Crystal record: Co3CuNi (Cm)

This crystal was derived from Co4Ni (I4/m) by replacing 25% of the Co by Cu in an ordered pattern.

We optimised the atoms and lattice with plane-wave r2SCAN, keeping the symmetry. For comparison we relaxed it with the hybrid HSE12s, PBEsol and the machine-learned potential PET-OMat-S.

Computing times, on virtual CPUs of a shared AMD EPYC server
Method | k-points | One run
r2SCAN | 11×11×11 | 4.2 min on 2 CPUs
PBEsol | 11×11×11 | 5.1 min on 1 CPU
r2SCAN+rVV10 | 11×11×11 | 2 min on 2 CPUs
HSE06 | 9×9×9 | 2.8 min on 12 CPUs
HSE12s | 9×9×9 | 4.4 min on 16 CPUs
PET-OMat-S | n/a | under 1 s on 1 CPU
PBEsol+DMFT (w2dynamics) | 12×12×12 | not given
One run is the wall time to compute the 5-atom cell from scratch, at fixed geometry with those k-points, plus any analysis of its bands, orbitals and charges, which differs between methods. DMFT's k-points and times are for primitive cells, which can have fewer atoms, and one run covers its bands and all the iterations of its loop.

r2SCAN tends to overstate a metal's moments. HSE12s tends to make a metal's bands too wide and its moments too large, so a GGA is often nearer to measurement. HSE12s is a refit of the screened hybrid HSE06, with more exact exchange of half the range. The density of states is a broadened average over interpolated bands, and can be 20% or more from the value at the Fermi level itself. Bulk Co3CuNi was computed with parallel spins. At its relaxed geometry under PBEsol, one antiparallel start ends about 80 meV per magnetic atom higher, and no other order was tried. A review of the runs doubts the volume per atom from HSE06, as the cell may not be fully relaxed.

The crystal is monoclinic (Cm). Its primitive cell in fractional coordinates:
a, b, c = 4.318, 4.318, 4.274 Å; α, β, γ = 99.34°, 100.35°, 131.42°
Cu 0.2036 0.3976 0.6011
Co 0.7972 0.594 0.3911
Co 0.6056 0.1993 0.8048
Co 0.3961 0.8089 0.205
Ni 0.9976 0.0003 0.9979

Property | r2SCAN | HSE12s | PBEsol | PET-OMat-S
Formation energy (eV/atom) | 0.060 | n/a | 0.078 | 0.076
Spin moment per atom (μB) | 1.25 | 1.45 | 1.10 | n/a
Volume per atom (Å³) | 10.87 | 12.72 | 10.58 | 11.01
Bulk modulus (GPa) | 201 | n/a | 221 | 181
Density of states within 0.4 eV of E_F (states/eV per atom) | 0.80 | 0.25 | 1.09 | n/a
Shear modulus (GPa) | 85 | n/a | 103 | 81
Debye temperature from elasticity (K) | 458 | n/a | 501 | 448

It has no band gap in r2SCAN, and the states at the Fermi level are mainly Co d. It has none in HSE12s either. Dynamical mean-field theory (PBEsol+DMFT in w2dynamics; U = 7.3 eV and J = 0.88 eV on Co d; U = 8.5 eV and J = 0.93 eV on Ni d) describes the paramagnet at 600 K. Such results depend on U and J. The paramagnet is a metal whose quasiparticles are damped, so its mass enhancement is rough. It has a mass enhancement of 2.8 and unscreened d moments of up to 1.1 μB.

At 0 K, PBEsol finds no imaginary vibration at the zone centre. In r2SCAN it is unstable against its elements.